Relaxed structures: Al5GaNP2As3

In Al5GaNP2As3, one P atom in 6 (site 2 of 2) was replaced by Sn or Sb. All runs used one cell of 36 atoms, in which the atoms and the lattice relaxed.

Sn substituting for P (site 2 of 2) in Al5GaNP2As3 (Cm), 1 in 6, relaxed in r2SCAN:
36
Lattice="2.5817 0 -8.7896 7.1135 -5.838 -0.0678 -7.1135 -5.838 0.0678" pbc="T T T"
Ga 6.505 -7.784 -8.681
Ga 6.474 -3.915 -8.652
Ga -0.64 -5.815 -8.584
Al 3.12 -9.741 -7.972
Al 3.12 -5.827 -7.972
Al 3.09 -1.946 -7.875
As 4.403 -7.784 -7.399
As 4.404 -3.898 -7.364
As -2.71 -5.832 -7.296
As 1.032 -9.787 -6.805
As 1.032 -5.781 -6.805
As 0.971 -1.946 -6.72
Al 0.911 -7.784 -5.448
Al 7.82 -5.825 -5.339
Al 0.707 -3.905 -5.271
Al 4.681 -7.784 -4.95
Al 4.57 -4.082 -4.906
Al -2.543 -5.648 -4.838
Sn -1.292 -7.784 -4.199
P 5.78 -5.905 -4.214
P -1.333 -3.825 -4.146
As 2.607 -7.784 -3.679
As -4.612 -5.819 -3.554
As 2.501 -3.911 -3.621
Al 2.499 -9.704 -2.179
Al 2.499 -5.864 -2.179
Al 2.493 -1.946 -2.151
Al 5.794 -5.851 -1.825
Al -1.319 -3.879 -1.758
Al -1.391 -7.784 -1.581
P 0.062 -9.715 -1.439
P 0.062 -5.853 -1.439
P 0.082 -1.946 -1.354
N 4.029 -5.857 -0.997
N -3.084 -3.873 -0.929
N -3.147 -7.784 -0.838

Sn substituting for P (site 2 of 2) in Al5GaNP2As3 (Cm), 1 in 6, relaxed in LDA:
36
Lattice="2.5692 0 -8.6858 7.059 -5.7711 -0.0729 -7.059 -5.7711 0.0729" pbc="T T T"
Ga 6.474 -7.695 -8.603
Ga 6.441 -3.877 -8.58
Ga -0.618 -5.742 -8.507
Al 3.107 -9.633 -7.888
Al 3.107 -5.757 -7.888
Al 3.068 -1.924 -7.775
As 4.39 -7.695 -7.333
As 4.396 -3.848 -7.289
As -2.663 -5.771 -7.216
As 1.03 -9.677 -6.732
As 1.03 -5.713 -6.732
As 0.958 -1.924 -6.637
Al 0.915 -7.695 -5.381
Al 7.755 -5.752 -5.278
Al 0.696 -3.866 -5.205
Al 4.651 -7.695 -4.911
Al 4.519 -4.034 -4.859
Al -2.54 -5.585 -4.786
P 5.734 -5.83 -4.157
Sn -1.27 -7.695 -4.132
P -1.325 -3.789 -4.084
As 2.602 -7.695 -3.633
As 2.479 -3.862 -3.57
As -4.58 -5.757 -3.497
Al 2.483 -9.591 -2.138
Al 2.483 -5.798 -2.138
Al 2.47 -1.924 -2.105
Al 5.744 -5.783 -1.794
Al -1.315 -3.836 -1.721
P 0.064 -9.599 -1.454
Al -1.386 -7.695 -1.535
P 0.064 -5.791 -1.454
P 0.081 -1.924 -1.347
N 4 -5.787 -0.967
N -3.059 -3.832 -0.894
N -3.125 -7.695 -0.806

Sb substituting for P (site 2 of 2) in Al5GaNP2As3 (Cm), 1 in 6, relaxed in r2SCAN:
36
Lattice="2.5113 0 -8.8124 7.1085 -5.81 -0.0125 -7.1085 -5.81 0.0125" pbc="T T T"
Ga 6.425 -7.747 -8.658
Ga -0.694 -5.806 -8.635
Ga 6.414 -3.878 -8.648
Al 3.042 -9.691 -7.966
Al 3.042 -5.803 -7.966
Al 3.013 -1.937 -7.928
As 4.336 -7.747 -7.369
As -2.784 -5.801 -7.388
As 4.324 -3.882 -7.401
As 0.946 -9.719 -6.801
As 0.946 -5.775 -6.801
As 0.907 -1.937 -6.753
Al 0.878 -7.747 -5.391
Al 7.775 -5.801 -5.296
Al 0.667 -3.882 -5.284
Al -2.601 -5.652 -4.961
Al 4.507 -4.032 -4.973
Al 4.659 -7.747 -4.92
Sb -1.377 -7.747 -4.215
P 5.729 -5.835 -4.19
P -1.38 -3.849 -4.178
As 2.584 -7.747 -3.649
As -4.637 -5.792 -3.623
As 2.472 -3.891 -3.635
Al 2.487 -9.672 -2.154
Al 2.487 -5.822 -2.154
Al 2.503 -1.937 -2.153
Al 5.787 -5.808 -1.796
Al -1.321 -3.876 -1.783
Al -1.328 -7.747 -1.64
P 0.075 -9.679 -1.396
P 0.075 -5.814 -1.396
P 0.071 -1.937 -1.386
N 4.023 -5.807 -0.968
N -3.086 -3.876 -0.956
N -3.115 -7.747 -0.897

Sb substituting for P (site 2 of 2) in Al5GaNP2As3 (Cm), 1 in 6, relaxed in LDA:
36
Lattice="2.4898 0 -8.7201 7.0482 -5.7469 -0.0122 -7.0482 -5.7469 0.0122" pbc="T T T"
Ga 6.378 -7.663 -8.584
Ga -0.68 -5.739 -8.563
Ga 6.368 -3.839 -8.575
Al 3.016 -9.586 -7.889
Al 3.016 -5.739 -7.889
Al 2.985 -1.916 -7.842
As 4.31 -7.663 -7.304
As -2.747 -5.74 -7.324
As 4.301 -3.839 -7.336
As 0.933 -9.616 -6.737
As 0.933 -5.709 -6.737
As 0.889 -1.916 -6.684
Al 0.869 -7.663 -5.333
Al 7.703 -5.736 -5.235
Al 0.655 -3.842 -5.223
Al 4.622 -7.663 -4.88
Al -2.586 -5.585 -4.919
Al 4.462 -3.993 -4.932
Sb -1.372 -7.663 -4.166
P 5.676 -5.77 -4.132
P -1.373 -3.808 -4.12
As 2.566 -7.663 -3.607
As -4.598 -5.731 -3.58
As 2.45 -3.847 -3.592
Al 2.467 -9.566 -2.116
Al 2.467 -5.759 -2.116
Al 2.484 -1.916 -2.115
Al 5.734 -5.745 -1.763
Al -1.314 -3.833 -1.751
Al -1.324 -7.663 -1.61
P 0.077 -9.572 -1.402
P 0.077 -5.753 -1.402
P 0.074 -1.916 -1.383
N -3.09 -7.663 -0.869
N 3.989 -5.744 -0.938
N -3.059 -3.834 -0.926
